Relaxed structures: Zr6O11

The amount of Nb in Zr6O11 was varied, by putting it in place of one Zr atom (site 3 of 6) in cells of 34 and 17 atoms. In each cell the atoms and the lattice relaxed.

Zr6O11 (Pmm2), relaxed in HSE06 (our DFT code):
{"group": "Pmm2", "cell": {"a": 3.576, "b": 3.589, "c": 15.533}, "sites": [["O", "1b", 0, 0.5, 0.0656], ["O", "1b", 0, 0.5, 0.2337], ["O", "1b", 0, 0.5, 0.3974], ["O", "1b", 0, 0.5, 0.5643], ["O", "1b", 0, 0.5, 0.7312], ["O", "1b", 0, 0.5, 0.8985], ["O", "1c", 0.5, 0, 0.1039], ["O", "1c", 0.5, 0, 0.4304], ["O", "1c", 0.5, 0, 0.5981], ["O", "1c", 0.5, 0, 0.7662], ["O", "1c", 0.5, 0, 0.9344], ["Zr", "1a", 0, 0, 0.3311], ["Zr", "1a", 0, 0, 0.6641], ["Zr", "1a", 0, 0, 0.9996], ["Zr", "1d", 0.5, 0.5, 0.1662], ["Zr", "1d", 0.5, 0.5, 0.4966], ["Zr", "1d", 0.5, 0.5, 0.8315]]}

Zr6O11 (Pmm2), relaxed in PBEsol (our DFT code):
{"group": "Pmm2", "cell": {"a": 3.573, "b": 3.585, "c": 15.458}, "sites": [["O", "1b", 0, 0.5, 0.0665], ["O", "1b", 0, 0.5, 0.2345], ["O", "1b", 0, 0.5, 0.3984], ["O", "1b", 0, 0.5, 0.5653], ["O", "1b", 0, 0.5, 0.7322], ["O", "1b", 0, 0.5, 0.8995], ["O", "1c", 0.5, 0, 0.1032], ["O", "1c", 0.5, 0, 0.4289], ["O", "1c", 0.5, 0, 0.5968], ["O", "1c", 0.5, 0, 0.765], ["O", "1c", 0.5, 0, 0.9334], ["Zr", "1a", 0, 0, 0.3312], ["Zr", "1a", 0, 0, 0.6641], ["Zr", "1a", 0, 0, 0.9997], ["Zr", "1d", 0.5, 0.5, 0.1662], ["Zr", "1d", 0.5, 0.5, 0.4966], ["Zr", "1d", 0.5, 0.5, 0.8316]]}

Zr6O11 (Pmm2), relaxed in r2SCAN (our DFT code):
{"group": "Pmm2", "cell": {"a": 3.587, "b": 3.604, "c": 15.611}, "sites": [["O", "1b", 0, 0.5, 0.0652], ["O", "1b", 0, 0.5, 0.2334], ["O", "1b", 0, 0.5, 0.3969], ["O", "1b", 0, 0.5, 0.5638], ["O", "1b", 0, 0.5, 0.7308], ["O", "1b", 0, 0.5, 0.8982], ["O", "1c", 0.5, 0, 0.1043], ["O", "1c", 0.5, 0, 0.4308], ["O", "1c", 0.5, 0, 0.5986], ["O", "1c", 0.5, 0, 0.7667], ["O", "1c", 0.5, 0, 0.9349], ["Zr", "1a", 0, 0, 0.331], ["Zr", "1a", 0, 0, 0.6642], ["Zr", "1a", 0, 0, 0.9997], ["Zr", "1d", 0.5, 0.5, 0.1662], ["Zr", "1d", 0.5, 0.5, 0.4966], ["Zr", "1d", 0.5, 0.5, 0.8316]]}

Zr6O11 (Pmm2), relaxed in GAM (VASP):
{"group": "Pmm2", "cell": {"a": 3.618, "b": 3.634, "c": 16.115}, "sites": [["O", "1b", 0, 0.5, 0.0589], ["O", "1b", 0, 0.5, 0.2277], ["O", "1b", 0, 0.5, 0.3961], ["O", "1b", 0, 0.5, 0.5646], ["O", "1b", 0, 0.5, 0.8894], ["O", "1c", 0.5, 0, 0.1071], ["O", "1c", 0.5, 0, 0.275], ["O", "1c", 0.5, 0, 0.4425], ["O", "1c", 0.5, 0, 0.6088], ["O", "1c", 0.5, 0, 0.7701], ["O", "1c", 0.5, 0, 0.9389], ["Zr", "1a", 0, 0, 0.3361], ["Zr", "1a", 0, 0, 0.6695], ["Zr", "1a", 0, 0, 0.9995], ["Zr", "1d", 0.5, 0.5, 0.1676], ["Zr", "1d", 0.5, 0.5, 0.5036], ["Zr", "1d", 0.5, 0.5, 0.8318]]}

Zr6O11 (Pmm2), relaxed in r2SCAN+rVV10 (our DFT code):
{"group": "Pmm2", "cell": {"a": 3.579, "b": 3.597, "c": 15.536}, "sites": [["O", "1b", 0, 0.5, 0.0659], ["O", "1b", 0, 0.5, 0.2341], ["O", "1b", 0, 0.5, 0.3977], ["O", "1b", 0, 0.5, 0.5647], ["O", "1b", 0, 0.5, 0.7316], ["O", "1b", 0, 0.5, 0.8989], ["O", "1c", 0.5, 0, 0.1035], ["O", "1c", 0.5, 0, 0.4299], ["O", "1c", 0.5, 0, 0.5976], ["O", "1c", 0.5, 0, 0.7658], ["O", "1c", 0.5, 0, 0.934], ["Zr", "1a", 0, 0, 0.3309], ["Zr", "1a", 0, 0, 0.6642], ["Zr", "1a", 0, 0, 0.9996], ["Zr", "1d", 0.5, 0.5, 0.1661], ["Zr", "1d", 0.5, 0.5, 0.4966], ["Zr", "1d", 0.5, 0.5, 0.8316]]}

Nb substituting for Zr (site 3 of 6) in Zr6O11 (Pmm2), 8.33% Nb, spin-polarized, relaxed in HSE06 (our DFT code):
34
Lattice="-3.5776 3.5837 0 -3.5776 -3.5837 0 3.5776 0 15.4851" pbc="T T T"
O -3.578 -1.796 1.017
O -3.578 1.796 1.017
O -5.367 0 1.604
O -1.789 0 1.604
Zr -1.789 -1.792 2.575
Zr -1.789 1.792 2.575
O -3.578 -1.73 3.626
O -3.578 1.73 3.626
Zr 0 0 5.107
Zr -3.578 0 5.154
O -3.578 -1.839 6.172
O -3.578 1.839 6.172
O -5.298 0 6.67
O -1.857 0 6.67
Zr -1.789 -1.792 7.698
Zr -1.789 1.792 7.698
O 0 -1.918 8.754
O 0 1.918 8.754
O -1.709 0 9.272
O 1.709 0 9.272
Zr -3.578 0 10.296
Nb 0 0 10.256
O 0 -1.694 11.309
O 0 1.694 11.309
O -1.946 0 11.855
O 1.946 0 11.855
Zr -1.789 -1.792 12.866
Zr -1.789 1.792 12.866
O 0 -1.801 13.909
O 0 1.801 13.909
O -1.778 0 14.457
O 1.778 0 14.457
Zr -3.578 0 15.459
Zr 0 0 15.481

Nb substituting for Zr (site 3 of 6) in Zr6O11 (Pmm2), 8.33% Nb, spin-polarized, relaxed in PBEsol (our DFT code):
34
Lattice="-3.5729 3.5822 0 -3.5729 -3.5822 0 3.5729 0 15.3945" pbc="T T T"
Zr -3.573 0 -0.001
O -3.573 -1.789 1.026
O -3.573 1.789 1.026
O -5.377 0 1.58
O -1.769 0 1.58
Zr -1.786 -1.791 2.559
Zr -1.786 1.791 2.559
O -3.573 -1.69 3.618
O -3.573 1.69 3.618
Zr -3.573 0 5.127
Zr 0 0 5.069
O -3.573 -1.866 6.157
O -3.573 1.866 6.157
O -5.252 0 6.608
O -1.893 0 6.608
Zr -1.786 -1.791 7.652
Zr -1.786 1.791 7.652
O 0 -1.929 8.723
O 0 1.929 8.723
O -1.689 0 9.193
O 1.689 0 9.193
Zr -3.573 0 10.222
Nb 0 0 10.217
O 0 -1.69 11.262
O 0 1.69 11.262
O -1.931 0 11.758
O 1.931 0 11.758
Zr -1.786 -1.791 12.793
Zr -1.786 1.791 12.793
O 0 -1.813 13.843
O 0 1.813 13.843
O -1.771 0 14.352
O 1.771 0 14.352
Zr -3.573 0 15.374

Nb substituting for Zr (site 3 of 6) in Zr6O11 (Pmm2), 8.33% Nb, spin-polarized, relaxed in r2SCAN (our DFT code):
34
Lattice="-3.5884 3.6 0 -3.5884 -3.6 0 3.5884 0 15.5631" pbc="T T T"
O -3.588 -1.8 1.016
O -3.588 1.8 1.016
O -5.392 0 1.619
O -1.784 0 1.619
Zr -1.794 -1.8 2.587
Zr -1.794 1.8 2.587
O -3.588 -1.733 3.64
O -3.588 1.733 3.64
Zr 0 0 5.133
Zr -3.588 0 5.179
O -3.588 -1.847 6.194
O -3.588 1.847 6.194
O -5.314 0 6.708
O -1.863 0 6.708
Zr -1.794 -1.8 7.737
Zr -1.794 1.8 7.737
O 0 -1.936 8.789
O 0 1.936 8.789
O -1.712 0 9.327
O 1.712 0 9.327
Zr -3.588 0 10.342
Nb 0 0 10.32
O 0 -1.704 11.359
O 0 1.704 11.359
O -1.952 0 11.922
O 1.952 0 11.922
Zr -1.794 -1.8 12.933
Zr -1.794 1.8 12.933
O 0 -1.805 13.974
O 0 1.805 13.974
O -1.786 0 14.538
O 1.786 0 14.538
Zr -3.588 0 15.545
Zr 0 0 15.557

Nb substituting for Zr (site 3 of 6) in Zr6O11 (Pmm2), 8.33% Nb, spin-polarized, relaxed in r2SCAN+rVV10 (our DFT code):
34
Lattice="-3.5814 3.5931 0 -3.5814 -3.5931 0 3.5814 0 15.4939" pbc="T T T"
Zr -3.581 0 0
O -3.581 -1.801 1.022
O -3.581 1.801 1.022
O -5.372 0 1.598
O -1.791 0 1.598
Zr -1.791 -1.797 2.575
Zr -1.791 1.797 2.575
O -3.581 -1.734 3.632
O -3.581 1.734 3.632
Zr 0 0 5.109
Zr -3.581 0 5.154
O -3.581 -1.841 6.178
O -3.581 1.841 6.178
O -5.308 0 6.666
O -1.855 0 6.666
Zr -1.791 -1.797 7.703
Zr -1.791 1.797 7.703
O 0 -1.928 8.764
O 0 1.928 8.764
O -1.71 0 9.273
O 1.71 0 9.273
Zr -3.581 0 10.298
Nb 0 0 10.27
O 0 -1.698 11.32
O 0 1.698 11.32
O -1.946 0 11.857
O 1.946 0 11.857
Zr -1.791 -1.797 12.875
Zr -1.791 1.797 12.875
O 0 -1.807 13.923
O 0 1.807 13.923
O -1.779 0 14.459
O 1.779 0 14.459
Zr -3.581 0 15.47

Nb substituting for Zr (site 3 of 6) in Zr6O11 (Pmm2), 16.7% Nb, spin-polarized, relaxed in HSE06 (our DFT code):
17
Lattice="3.5657 0 0 0 3.5784 0 0 0 15.4193" pbc="T T T"
O 0 1.789 1.01
O 1.783 0 1.586
Zr 1.783 1.789 2.563
O 0 1.789 3.62
Zr 0 0 5.123
O 0 1.789 6.167
O 1.783 0 6.649
Zr 1.783 1.789 7.689
O 0 1.789 8.767
O 1.783 0 9.24
Nb 0 0 10.239
O 0 1.789 11.257
O 1.783 0 11.75
Zr 1.783 1.789 12.789
O 0 1.789 13.842
O 1.783 0 14.371
Zr 0 0 15.394

Nb substituting for Zr (site 3 of 6) in Zr6O11 (Pmm2), 16.7% Nb, spin-polarized, relaxed in PBEsol (our DFT code):
17
Lattice="3.5639 0 0 0 3.577 0 0 0 15.339" pbc="T T T"
O 0 1.788 1.014
O 1.782 0 1.57
Zr 1.782 1.788 2.549
O 0 1.788 3.613
Zr 0 0 5.101
O 0 1.788 6.149
O 1.782 0 6.601
Zr 1.782 1.788 7.655
O 0 1.788 8.735
O 1.782 0 9.189
Nb 0 0 10.185
O 0 1.788 11.194
O 1.782 0 11.673
Zr 1.782 1.788 12.717
O 0 1.788 13.774
O 1.782 0 14.282
Zr 0 0 15.313

Nb substituting for Zr (site 3 of 6) in Zr6O11 (Pmm2), 16.7% Nb, spin-polarized, relaxed in r2SCAN (our DFT code):
17
Lattice="3.5776 0 0 0 3.5957 0 0 0 15.517" pbc="T T T"
O 0 1.798 1.006
O 1.789 0 1.609
Zr 1.789 1.798 2.578
O 0 1.798 3.634
Zr 0 0 5.154
O 0 1.798 6.188
O 1.789 0 6.71
Zr 1.789 1.798 7.74
O 0 1.798 8.8
O 1.789 0 9.326
Nb 0 0 10.306
O 0 1.798 11.301
O 1.789 0 11.848
Zr 1.789 1.798 12.869
O 0 1.798 13.914
O 1.789 0 14.478
Zr 0 0 15.494

Nb substituting for Zr (site 3 of 6) in Zr6O11 (Pmm2), 16.7% Nb, spin-polarized, relaxed in GAM (VASP):
17
Lattice="3.6207 0 0 0 3.6088 0 0 0 16.0708" pbc="T T T"
O 0 1.804 0.977
O 1.81 0 1.772
Zr 1.81 1.804 2.703
O 0 1.804 3.702
Zr 0 0 5.321
O 0 1.804 6.301
O 1.81 0 7.018
Zr 1.81 1.804 7.997
O 0 1.804 8.987
O 1.81 0 9.747
Nb 0 0 10.669
O 0 1.804 11.61
O 1.81 0 12.388
Zr 1.81 1.804 13.356
O 0 1.804 14.332
O 1.81 0 15.109
Zr 0 0 16.068

Nb substituting for Zr (site 3 of 6) in Zr6O11 (Pmm2), 16.7% Nb, spin-polarized, relaxed in r2SCAN+rVV10 (our DFT code):
17
Lattice="3.5704 0 0 0 3.5886 0 0 0 15.4374" pbc="T T T"
O 0 1.794 1.011
O 1.785 0 1.588
Zr 1.785 1.794 2.564
O 0 1.794 3.626
Zr 0 0 5.127
O 0 1.794 6.171
O 1.785 0 6.661
Zr 1.785 1.794 7.701
O 0 1.794 8.771
O 1.785 0 9.263
Nb 0 0 10.252
O 0 1.794 11.257
O 1.785 0 11.771
Zr 1.785 1.794 12.802
O 0 1.794 13.855
O 1.785 0 14.389
Zr 0 0 15.413
